Crystal record: Au2CoGaF7 (Imma)

The starting structure is that of Na2NiGaF7 (Imma), with Ni replaced by Co, and Na replaced by Au.

Method
VASP relaxed the atoms and the lattice in PBE+U, with PBE PAW potentials (F, Co, Ga_d, Au), a 520 eV cutoff, Gaussian smearing of 0.05 eV, U = 3.32 eV on Co d and 4×4×4 k-points along the computed cell's own vectors. r2SCAN was run once at that geometry, with no U, from the same starting spins. The spins are collinear and spin–orbit coupling is left out, so no moment has an orbital part. An atom's moment is the part within a sphere round it, so the atoms' moments needn't add up to the cell's. In a test, such moments on V to Ni lay typically 0.2 to 0.4 μB from measured ordered moments. In a test, a search of spin orders like the one below ended with antiparallel spins for three in four known antiferromagnets, and with parallel ones for seven in eight ferromagnets.

Computing times, on virtual CPUs of a shared server
Method | k-points | Work | Runs | Total CPU time
PBE+U (VASP) | 4×4×4 | 1 cell of 22 atoms, relaxed | 3 | 5.6 h
r2SCAN (VASP) | 4×4×4 | 1 cell of 22 atoms, fixed geometry | 1 | 3.9 h
A total includes any relaxation, mostly from another method's geometry, and further runs for band edges, spin states, other properties or references, whose cells and meshes can differ.

A machine-learned potential finds that the relaxed structure, once disturbed, distorts and gains about 44 meV per atom or more. The PBE+U formation energy is against the pure elements, each relaxed by the same method but with no U on Co. It includes the fitted corrections of Wang et al. (2021) that the Materials Project uses: −0.462 eV for each F and −1.638 eV for each Co. In a test on known compounds, such values lay typically 0.05 eV per atom from measured enthalpies, and over 0.18 in one case of ten. It doesn't show whether the crystal is stable against other compounds.

Structure
The crystal is orthorhombic (Imma). Its 22-atom cell in JSON:
{"lattice_angstrom": [[-3.8402, 5.3936, 3.7645], [3.8402, -5.3936, 3.7645], [3.8402, 5.3936, -3.7645]], "species": ["F", "F", "F", "F", "F", "F", "F", "F", "F", "F", "F", "F", "F", "F", "Co", "Co", "Ga", "Ga", "Au", "Au", "Au", "Au"], "fractional": [[0.0931, 0.8431, 0.25], [0.6851, 0.2622, 0.4229], [0.059, 0.2642, 0.4423], [0.6781, 0.7358, 0.2948], [0.3393, 0.2622, 0.0771], [0.3219, 0.6167, 0.0577], [0.059, 0.6167, 0.7948], [0.6781, 0.3833, 0.9423], [0.9069, 0.1569, 0.75], [0.941, 0.3833, 0.2052], [0.3149, 0.7378, 0.5771], [0.941, 0.7358, 0.5577], [0.3219, 0.2642, 0.7052], [0.6607, 0.7378, 0.9229], [0.0, 0.0, 0.5], [0.0, 0.5, 0.0], [0.0, 0.5, 0.5], [0.5, 0.5, 0.0], [0.5, 0.0, 0.0], [0.0, 0.0, 0.0], [0.5, 0.5, 0.5], [0.5, 0.0, 0.5]]}

Spin moments in μB, in the same order of atoms:
PBE+U: 0.05 0.00 0.02 0.02 0.00 0.02 0.02 0.02 0.05 0.02 0.00 0.02 0.02 0.00 2.81 2.81 0.01 0.01 0.00 0.00 0.00 0.00
r2SCAN: 0.07 0.00 0.03 0.03 0.00 0.03 0.03 0.03 0.07 0.03 0.00 0.03 0.03 0.00 2.80 2.80 0.01 0.01 0.00 0.00 0.00 0.00

Results
Net spin moment of the 22-atom cell: PBE+U gives 6.00 μB, r2SCAN gives 6.03 μB
Formation energy: PBE+U gives −1.840 eV/atom
Volume: PBE+U gives 14.18 Å³ per atom

In PBE+U the state given has parallel spins, and a gap at the computed k-points. Its spins started with sizes of 4 μB on Co. The crystal was first relaxed from a start with parallel spins, and one other pattern of signs was then tried at that geometry. The first state is the one given. The other had antiparallel spins that cancel, and lay 242 meV per atom of Co above it. An order that wasn't tried may lie lower. The relaxation kept the symmetry of the atoms and their starting spins. Any distortions of under 0.02 Å were then averaged out.